Magnetic moments of Tm3Fe2Zn2 (Pnma)

The starting structure is that of Ce3Ru2In2 (Pnma), with Ce replaced by Tm, Ru replaced by Fe, and In replaced by Zn.

Method
VASP relaxed the atoms and the lattice in PBE, with PBE PAW potentials (Fe_pv, Zn, Tm_3), a 520 eV cutoff, Gaussian smearing of 0.1 eV and 2×7×3 k-points along the computed cell's own vectors. The spins are collinear and spin–orbit coupling is left out, so no moment has an orbital part. An atom's moment is the part within a sphere round it, so the atoms' moments needn't add up to the cell's. In a test, such moments on V to Ni lay typically 0.2 to 0.4 μB from measured ordered moments. In a test, a search of spin orders like the one below ended with antiparallel spins for three in four known antiferromagnets, and with parallel ones for seven in eight ferromagnets.

Computing times, on virtual CPUs of a shared server
Method | k-points | Work | Runs | Total CPU time
PBE (VASP) | 2×7×3 | 1 cell of 28 atoms, relaxed | 5 | 15 h
A total includes any relaxation, mostly from another method's geometry, and further runs for band edges, spin states, other properties or references, whose cells and meshes can differ.

The atoms moved far, or the cell changed much in shape, as it relaxed. So its bonds may not be those of the starting structure. The 4f electrons of Tm are frozen in the core, as in Tm³⁺, so no computed moment includes theirs. By Hund's rules the free ion has 7 μB, from spin and orbit together, and a crystal's field can lower that. The PBE formation energy is against the pure elements, each relaxed by the same method, and has no fitted corrections. In a test on known compounds, such values lay typically 0.05 eV per atom from measured enthalpies, and over 0.18 in one case of ten. It doesn't show whether the crystal is stable against other compounds.

Results
Net spin moment of the 28-atom cell, without the 4f electrons of Tm: PBE gives 10.38 μB
Formation energy: PBE gives −0.115 eV/atom
Volume: PBE gives 19.60 Å³ per atom

In PBE the state given has parallel spins, and no gap or one of under 0.1 eV. Its spins started with sizes of 3 μB on Fe. The crystal was first relaxed from a start with parallel spins, and two other patterns of signs were then tried at that geometry. The first state is the one given. The nearest other had antiparallel spins that cancel, and lay 13 meV per atom of Fe above it. An order that wasn't tried may lie lower. The relaxation kept the symmetry of the atoms and their starting spins. Any distortions of under 0.02 Å were then averaged out.

Structure
The crystal is orthorhombic (Pnma). Its 28-atom cell in extended XYZ format, in Å:
28
Lattice="16.2666 0 0 0 3.8539 0 0 0 8.754" pbc="T T T"
Fe 3.779 2.89 4.261
Fe 11.912 2.89 0.116
Fe 4.354 0.963 8.638
Fe 8.562 0.963 3.929
Fe 7.705 2.89 4.825
Fe 15.838 2.89 8.306
Fe 0.428 0.963 0.448
Fe 12.488 0.963 4.493
Zn 12.829 2.89 2.855
Zn 4.695 2.89 1.522
Zn 11.571 0.963 7.232
Zn 16.151 0.963 6.716
Zn 0.115 2.89 2.038
Zn 8.248 2.89 2.339
Zn 8.018 0.963 6.415
Zn 3.438 0.963 5.899
Tm 2.596 0.963 2.409
Tm 13.671 2.89 6.345
Tm 5.538 2.89 6.786
Tm 10.729 0.963 1.968
Tm 15.03 0.963 3.822
Tm 1.236 2.89 4.932
Tm 9.37 2.89 8.199
Tm 6.897 0.963 0.555
Tm 13.9 0.963 0.652
Tm 2.366 2.89 8.102
Tm 10.5 2.89 5.029
Tm 5.767 0.963 3.725

Spin moments in μB, without the 4f electrons of Tm, in the same order of atoms:
PBE: 1.45 1.45 1.45 1.72 1.72 1.72 1.72 1.45 −0.02 −0.02 −0.02 −0.02 −0.02 −0.02 −0.02 −0.02 −0.15 −0.15 −0.15 −0.15 −0.10 −0.10 −0.10 −0.10 −0.24 −0.24 −0.24 −0.24